Relaxed structures: InGaBi2

Films of InGaBi2 with (001) faces were cut to different thicknesses. Each has the bulk's composition, and bare surfaces. The in-plane lattice was held at the bulk's, and all atoms relaxed.

The (001) surface of InGaBi2 (P42/nmc), 4.9 Å film, relaxed in PBE (GPAW):
4
Lattice="4.8574 0 0 0 4.8574 0 0 0 16.8688" pbc="T T F"
Bi 0 2.429 6.604
In 0 0 8.434
Ga 2.429 2.429 8.434
Bi 2.429 0 10.265

The (001) surface of InGaBi2 (P42/nmc), 9.9 Å film, relaxed in PBE (GPAW):
8
Lattice="4.8574 0 0 0 4.8574 0 0 0 21.8037" pbc="T T F"
Bi 0 2.429 6.658
In 0 0 8.406
Ga 2.429 2.429 8.415
Bi 2.429 0 10.312
Bi 0 2.429 11.492
Ga 0 0 13.388
In 2.429 2.429 13.398
Bi 2.429 0 15.145

The (001) surface of InGaBi2 (P42/nmc), 14.8 Å film, relaxed in PBE (GPAW):
12
Lattice="4.8574 0 0 0 4.8574 0 0 0 26.7386" pbc="T T F"
Bi 0 2.429 6.638
In 0 0 8.391
Ga 2.429 2.429 8.402
Bi 2.429 0 10.304
Bi 0 2.429 11.497
Ga 0 0 13.369
In 2.429 2.429 13.369
Bi 2.429 0 15.241
Bi 0 2.429 16.435
In 0 0 18.348
Ga 2.429 2.429 18.336
Bi 2.429 0 20.1

The (001) surface of InGaBi2 (P42/nmc), 19.7 Å film, relaxed in PBE (GPAW):
16
Lattice="4.8574 0 0 0 4.8574 0 0 0 31.6734" pbc="T T F"
Bi 0 2.429 6.618
In 0 0 8.364
Ga 2.429 2.429 8.36
Bi 2.429 0 10.271
Bi 0 2.429 11.441
Ga 0 0 13.325
In 2.429 2.429 13.32
Bi 2.429 0 15.189
Bi 0 2.429 16.485
Ga 2.429 2.429 18.349
In 0 0 18.353
Bi 2.429 0 20.233
Bi 0 2.429 21.403
Ga 0 0 23.314
In 2.429 2.429 23.31
Bi 2.429 0 25.055
